Monoclinic Ni2TeCS2 from first principles

The starting structure is that of NiPS (P2_13), with P replaced by equal parts of C and Te in one ordered arrangement.

How was it computed?
PBE: plane-wave DFT (VASP), gave the structure
PET-OMat-S: machine-learned potential, relaxed for itself

Computing times, on virtual CPUs of a shared server
Method | k-points | One run
PBE (VASP) | 6×6×6 | 3.2 min on 8 CPUs
PET-OMat-S | n/a | under 1 s on 1 CPU
One run is the wall time to compute the 12-atom cell from scratch, at fixed geometry with those k-points, plus any analysis of its bands, orbitals and charges, which differs between methods.

The density of states is a broadened average over interpolated bands, and can be 20% or more from the value at the Fermi level itself. The properties listed below are for a state with no moment on Ni. The formation energy's elemental references include diamond-cubic C and the S8 molecule.

Where are the atoms?
data_Ni2TeCS2
_symmetry_space_group_name_H-M 'P21'
_symmetry_Int_Tables_number 4
_cell_length_a 5.351
_cell_length_b 5.941
_cell_length_c 6.015
_cell_angle_alpha 90
_cell_angle_beta 94.42
_cell_angle_gamma 90
loop_
_atom_site_label
_atom_site_fract_x
_atom_site_fract_y
_atom_site_fract_z
C1 0.1004 0.1006 0.8263
S1 0.6234 0.1411 0.1329
S2 0.1214 0.4259 0.2998
Ni1 0.0449 0.3987 0.9303
Ni2 0.4547 0.0297 0.7725
Te1 0.3418 0.9041 0.3463

What does the calculation predict?
Property | PBE | PET-OMat-S
Formation energy (eV/atom) | 0.202 | 0.189
Volume per atom (Å³) | 15.89 | 15.69
Bulk modulus (GPa) | n/a | 76
Density of states within 0.4 eV of E_F (states/eV per atom) | 0.55 | n/a

It has no band gap in PBE, and the states at the Fermi level are mainly Ni d.

What is known of its stability?
At 0 K, PET-OMat-S finds no imaginary vibration in a supercell of 24 atoms. In PBE it is unstable against its elements.